Crystal record: HfMoSi (F-43m)

This crystal was derived from HfCoSi (F-43m; itself made from CoSi2 by substitution) by replacing Co by Mo.

Method
Structure relaxed by PBE in the program VASP. Relaxed separately: the machine-learned potential PET-OMat-S.

Computing times, on virtual CPUs of a shared server
Method | k-points | One run
PBE (VASP) | 12×12×12 | 39 s on 1 CPU
r2SCAN+rVV10 (VASP) | 12×12×12 | 13 min on 1 CPU
PET-OMat-S | n/a | under 1 s on 1 CPU
One run is the wall time to compute the 3-atom cell from scratch, at fixed geometry with those k-points, plus any analysis of its bands, orbitals and charges, which differs between methods.

A machine-learned potential finds that this structure, once disturbed, distorts and gains at least 949 meV per atom. The plasma energy is the unscreened one, from the bands' slopes on the Fermi surface, which was sampled on a fine grid of its own, and not on the k-mesh. It is not the plasmon's energy, which is shifted by transitions between bands. Among metals that have been measured, Drude fits to optical data mostly come within 10% of such values for simple and noble metals. They are up to about 40% lower for transition metals and their compounds, and lower still for strongly correlated ones. Spin-orbit coupling can matter with Hf: in tests on metals with 5d elements, it lowered the plasma energy by 5% typically and 17% at most. The product ρλ of resistivity and mean free path follows from the Fermi surface alone, which was sampled on a fine grid of its own, and not on the k-mesh. It assumes one mean free path λ for all electrons, and gives neither ρ nor λ by itself. The smaller it is, the less resistivity a thin film's or wire's surfaces add. As a guide to real films it is rough: among metals that have been measured, fits to resistivity against thickness match it for some, and are larger for most, at times tenfold. Spin-orbit coupling can matter with Hf: in tests on W and Pt, it raised ρλ by 10 to 25%.

Properties
Formation energy (eV/atom): PBE gives 0.352, PET-OMat-S gives 0.380
Volume per atom (Å³): PBE gives 19.42, PET-OMat-S gives 19.58
Drude plasma energy (mean over directions), in eV: PBE gives 2.69
Resistivity times mean free path, ρλ (mean over directions), in 10⁻¹⁶ Ω m²: PBE gives 21.6

It has no band gap in PBE, and the states at the Fermi level are mainly Mo d and Hf d.

Stability
At 0 K, PBE finds no imaginary vibration at the zone centre, though PET-OMat-S finds it unstable against strain. In PBE it is unstable against its elements.

Structure
data_HfMoSi
_symmetry_space_group_name_H-M 'F-43m'
_symmetry_Int_Tables_number 216
_cell_length_a 6.154
_cell_length_b 6.154
_cell_length_c 6.154
_cell_angle_alpha 90
_cell_angle_beta 90
_cell_angle_gamma 90
loop_
_atom_site_label
_atom_site_fract_x
_atom_site_fract_y
_atom_site_fract_z
Si1 0.25 0.25 0.25
Mo1 0 0 0
Hf1 0.25 0.25 0.75